Trigonal Mg2Zn2Se3Te from first principles

Mg2Zn2Se3Te was modelled from Mg2Cd2Se3Te (P3m1; itself made from CdSe by substitution) by replacing Cd by Zn.

Structure relaxed by PBE in our DFT code. Also run on that structure: the hybrid PBE0 (VASP). Relaxed separately: the machine-learned potential PET-MAD-S 1.6.

Computing times, on virtual CPUs of a shared Intel Xeon (Granite Rapids) server
Method | k-points | One run
PBE (our DFT code) | 6×6×2 | 35 s on 1 CPU
PBE0 (VASP) | 4×4×1 | not given
PET-MAD-S 1.6 | n/a | under 1 s on 1 CPU
One run is the wall time to compute the 8-atom cell from scratch, at fixed geometry with those k-points, plus any analysis of its bands, orbitals and charges, which differs between methods.

Spin-orbit coupling is left out of the properties listed below, though the crystal holds Te.

Property | Method and value
Band gap (eV) | PBE gives 0.70, PBE0 gives 2.32
Formation energy (eV/atom) | PBE gives −0.849, PET-MAD-S 1.6 gives −1.030
Volume per atom (Å³) | PBE gives 26.86, PET-MAD-S 1.6 gives 26.07
Bulk modulus (GPa) | PET-MAD-S 1.6 gives 48
Harmonic-mean electron mass (m_e) | PBE gives 0.126
Harmonic-mean hole mass (m_e) | PBE gives 0.44
Highest TO phonon at Γ (cm⁻¹) | PBE gives 317, PET-MAD-S 1.6 gives 330

In PBE the gap is direct; the valence edge is mainly Te p; the conduction edge is mainly Zn s and Se s.

At 0 K, PBE finds no imaginary vibration at the zone centre.

{"space_group": "P3m1 (No. 156)", "abc_angstrom": [4.219, 4.219, 13.941], "angles": [90, 90, 120], "sites": [["Mg", "1a", 0, 0, 0.489], ["Mg", "1b", 0.3333, 0.6667, 0.2406], ["Se", "1a", 0, 0, 0.8204], ["Se", "1b", 0.3333, 0.6667, 0.054], ["Se", "1a", 0, 0, 0.3035], ["Zn", "1b", 0.3333, 0.6667, 0.7665], ["Zn", "1a", 0, 0, 0.9989], ["Te", "1b", 0.3333, 0.6667, 0.5753]]}